Relaxed structures: Pt2Pd2GeSi3

In Pt2Pd2GeSi3, one Ge atom in 4 was replaced by Al or Ga. All runs used one cell of 32 atoms, in which the atoms and the lattice relaxed.

Pt2Pd2GeSi3 (Pm), relaxed in PBEsol:
{"group": "Pm", "cell": {"a": 5.601, "b": 3.573, "c": 6.015, "beta": 90.12}, "sites": [["Ge", "1b", 0.8183, 0.5, 0.584], ["Pd", "1a", 0.0068, 0, 0.8161], ["Pd", "1b", 0.4946, 0.5, 0.3024], ["Pt", "1a", 0.4926, 0, 0.6951], ["Pt", "1b", 0.0015, 0.5, 0.1877], ["Si", "1a", 0.1791, 0, 0.4154], ["Si", "1a", 0.6847, 0, 0.0806], ["Si", "1b", 0.3224, 0.5, 0.9188]]}

Al substituting for Ge in Pt2Pd2GeSi3 (Pm), 1 in 4, relaxed in PBEsol:
32
Lattice="-5.5765 0 -6.0131 5.5882 0 -6.0242 -5.5824 -7.1399 0.0055" pbc="T T T"
Pd -2.82 -5.355 -10.214
Pd -2.812 -1.777 -10.212
Si -4.567 -7.134 -9.536
Si -4.567 -3.576 -9.536
Ge -6.588 -5.355 -8.513
Al -0.995 -5.355 -8.52
Ge -1.006 -1.797 -8.526
Pt -2.819 -7.123 -7.86
Pt -2.819 -3.587 -7.86
Pt -2.816 -0.008 -7.851
Pd -5.537 -3.561 -7.12
Pd 0.047 -3.56 -7.129
Pd 0.045 -0.009 -7.125
Si -3.775 -5.355 -6.51
Si -3.767 -1.793 -6.496
Si 1.815 -1.777 -6.502
Si -7.336 -7.136 -5.513
Si -1.756 -7.138 -5.548
Si -7.336 -3.574 -5.513
Si -1.756 -3.572 -5.548
Pt -5.58 -5.355 -4.875
Pt 0.006 -5.355 -4.9
Pt -5.569 -1.78 -4.877
Pt 0.013 -1.79 -4.882
Pd -2.81 -5.355 -4.201
Pd -2.818 -1.793 -4.193
Si -4.602 -7.126 -3.494
Si -4.602 -3.584 -3.494
Ge -1.012 -1.773 -2.507
Pt -2.821 -3.562 -1.833
Pd 0.042 -0.01 -1.111
Si -3.792 -5.355 -0.504

Ga substituting for Ge in Pt2Pd2GeSi3 (Pm), 1 in 4, relaxed in PBEsol:
32
Lattice="-5.5852 0 -6.0219 5.5979 0 -6.0339 -5.5915 -7.1241 0.006" pbc="T T T"
Pd -2.828 -5.343 -10.24
Pd -2.815 -1.777 -10.23
Si -4.574 -7.122 -9.548
Si -4.574 -3.564 -9.548
Ge -6.598 -5.343 -8.531
Ga -1.011 -5.343 -8.532
Ge -1.008 -1.798 -8.54
Pt -2.833 -7.12 -7.861
Pt -2.833 -3.566 -7.861
Pt -2.82 -0.004 -7.864
Pd -5.552 -3.552 -7.135
Pd 0.057 -3.551 -7.131
Pd 0.04 -0.01 -7.141
Si -3.784 -5.343 -6.519
Si -3.778 -1.783 -6.506
Si 1.813 -1.779 -6.512
Si -1.754 -3.561 -5.556
Si 3.838 -0.001 -5.562
Si -7.346 -7.117 -5.526
Si -7.346 -3.569 -5.526
Pt -5.574 -5.343 -4.897
Pt 0.006 -5.343 -4.902
Pt -5.577 -1.783 -4.883
Pt 0.015 -1.779 -4.889
Pd -2.814 -5.343 -4.208
Pd -2.821 -1.785 -4.202
Si -4.602 -7.108 -3.5
Si -4.602 -3.578 -3.5
Ge -1.014 -1.764 -2.512
Pt -2.826 -3.558 -1.836
Pd 0.051 -0.011 -1.103
Si -3.796 -5.343 -0.495
